Relaxed structures: AuCu

In AuCu, one Cu atom in 16 was replaced by V, Cr or Mo. All runs used one cell of 32 atoms, in which the atoms and the lattice relaxed.

V substituting for Cu in AuCu (P4/mmm), 1 in 16, spin-polarized, relaxed in r2SCAN:
{"group": "I4/mmm", "cell": {"a": 8.095, "c": 14.314}, "sites": [["Au", "16n", 0, 0.249, 0.3751], ["Au", "16n", 0, 0.2525, 0.1265], ["Cu", "2b", 0, 0, 0.5], ["Cu", "4c", 0, 0.5, 0], ["Cu", "4d", 0, 0.5, 0.25], ["Cu", "4e", 0, 0, 0.2492], ["Cu", "8f", 0.25, 0.25, 0.25], ["Cu", "8h", 0.249, 0.249, 0], ["V", "2a", 0, 0, 0]]}

V substituting for Cu in AuCu (P4/mmm), 1 in 16, spin-polarized, relaxed in PBEsol:
{"group": "I4/mmm", "cell": {"a": 7.984, "c": 14.37}, "sites": [["Au", "16n", 0, 0.2493, 0.3751], ["Au", "16n", 0, 0.2516, 0.1261], ["Cu", "2b", 0, 0, 0.5], ["Cu", "4c", 0, 0.5, 0], ["Cu", "4d", 0, 0.5, 0.25], ["Cu", "4e", 0, 0, 0.2498], ["Cu", "8f", 0.25, 0.25, 0.25], ["Cu", "8h", 0.2484, 0.2484, 0], ["V", "2a", 0, 0, 0]]}

V substituting for Cu in AuCu (P4/mmm), 1 in 16, spin-polarized, relaxed in r2SCAN+rVV10:
{"group": "I4/mmm", "cell": {"a": 8.066, "c": 14.196}, "sites": [["Au", "16n", 0, 0.2491, 0.3751], ["Au", "16n", 0, 0.2525, 0.1266], ["Cu", "2b", 0, 0, 0.5], ["Cu", "4c", 0, 0.5, 0], ["Cu", "4d", 0, 0.5, 0.25], ["Cu", "4e", 0, 0, 0.2493], ["Cu", "8f", 0.25, 0.25, 0.25], ["Cu", "8h", 0.2489, 0.2489, 0], ["V", "2a", 0, 0, 0]]}

Cr substituting for Cu in AuCu (P4/mmm), 1 in 16, spin-polarized, relaxed in r2SCAN:
{"group": "I4/mmm", "cell": {"a": 8.061, "c": 14.435}, "sites": [["Au", "16n", 0, 0.2493, 0.375], ["Au", "16n", 0, 0.2526, 0.1268], ["Cr", "2a", 0, 0, 0], ["Cu", "2b", 0, 0, 0.5], ["Cu", "4c", 0, 0.5, 0], ["Cu", "4d", 0, 0.5, 0.25], ["Cu", "4e", 0, 0, 0.2495], ["Cu", "8f", 0.25, 0.25, 0.25], ["Cu", "8h", 0.2499, 0.2499, 0.5]]}

Cr substituting for Cu in AuCu (P4/mmm), 1 in 16, spin-polarized, relaxed in PBEsol:
{"group": "I4/mmm", "cell": {"a": 7.967, "c": 14.429}, "sites": [["Au", "16n", 0, 0.2494, 0.3751], ["Au", "16n", 0, 0.2518, 0.1263], ["Cr", "2a", 0, 0, 0], ["Cu", "2b", 0, 0, 0.5], ["Cu", "4c", 0, 0.5, 0], ["Cu", "4d", 0, 0.5, 0.25], ["Cu", "4e", 0, 0, 0.2498], ["Cu", "8f", 0.25, 0.25, 0.25], ["Cu", "8h", 0.2495, 0.2495, 0]]}

Cr substituting for Cu in AuCu (P4/mmm), 1 in 16, spin-polarized, relaxed in r2SCAN+rVV10:
{"group": "I4/mmm", "cell": {"a": 8.025, "c": 14.338}, "sites": [["Au", "16n", 0, 0.2493, 0.3751], ["Au", "16n", 0, 0.2525, 0.1268], ["Cr", "2a", 0, 0, 0], ["Cu", "2b", 0, 0, 0.5], ["Cu", "4c", 0, 0.5, 0], ["Cu", "4d", 0, 0.5, 0.25], ["Cu", "4e", 0, 0, 0.2496], ["Cu", "8f", 0.25, 0.25, 0.25], ["Cu", "8h", 0.25, 0.25, 0]]}

Mo substituting for Cu in AuCu (P4/mmm), 1 in 16, relaxed in r2SCAN:
{"group": "I4/mmm", "cell": {"a": 8.203, "c": 13.983}, "sites": [["Au", "16n", 0, 0.2485, 0.3765], ["Au", "16n", 0, 0.2538, 0.1282], ["Cu", "2b", 0, 0, 0.5], ["Cu", "4c", 0, 0.5, 0], ["Cu", "4d", 0, 0.5, 0.25], ["Cu", "4e", 0, 0, 0.2501], ["Cu", "8f", 0.25, 0.25, 0.25], ["Cu", "8h", 0.2439, 0.2439, 0], ["Mo", "2a", 0, 0, 0]]}

Mo substituting for Cu in AuCu (P4/mmm), 1 in 16, relaxed in PBEsol:
{"group": "I4/mmm", "cell": {"a": 8.066, "c": 14.146}, "sites": [["Au", "16n", 0, 0.2488, 0.3762], ["Au", "16n", 0, 0.2533, 0.128], ["Cu", "2b", 0, 0, 0.5], ["Cu", "4c", 0, 0.5, 0], ["Cu", "4d", 0, 0.5, 0.25], ["Cu", "4e", 0, 0, 0.2505], ["Cu", "8f", 0.25, 0.25, 0.25], ["Cu", "8h", 0.2446, 0.2446, 0], ["Mo", "2a", 0, 0, 0]]}

Mo substituting for Cu in AuCu (P4/mmm), 1 in 16, relaxed in r2SCAN+rVV10:
{"group": "I4/mmm", "cell": {"a": 8.168, "c": 13.891}, "sites": [["Au", "16n", 0, 0.2485, 0.3765], ["Au", "16n", 0, 0.254, 0.1284], ["Cu", "2b", 0, 0, 0.5], ["Cu", "4c", 0, 0.5, 0], ["Cu", "4d", 0, 0.5, 0.25], ["Cu", "4e", 0, 0, 0.25], ["Cu", "8f", 0.25, 0.25, 0.25], ["Cu", "8h", 0.2442, 0.2442, 0], ["Mo", "2a", 0, 0, 0]]}

Mo substituting for Cu in AuCu (P4/mmm), 1 in 16, relaxed in HSE06:
{"group": "I4/mmm", "cell": {"a": 8.174, "c": 14.326}, "sites": [["Au", "16n", 0, 0.2487, 0.3759], ["Au", "16n", 0, 0.2528, 0.1268], ["Cu", "2b", 0, 0, 0.5], ["Cu", "4c", 0, 0.5, 0], ["Cu", "4d", 0, 0.5, 0.25], ["Cu", "4e", 0, 0, 0.2498], ["Cu", "8f", 0.25, 0.25, 0.25], ["Cu", "8h", 0.2448, 0.2448, 0], ["Mo", "2a", 0, 0, 0]]}
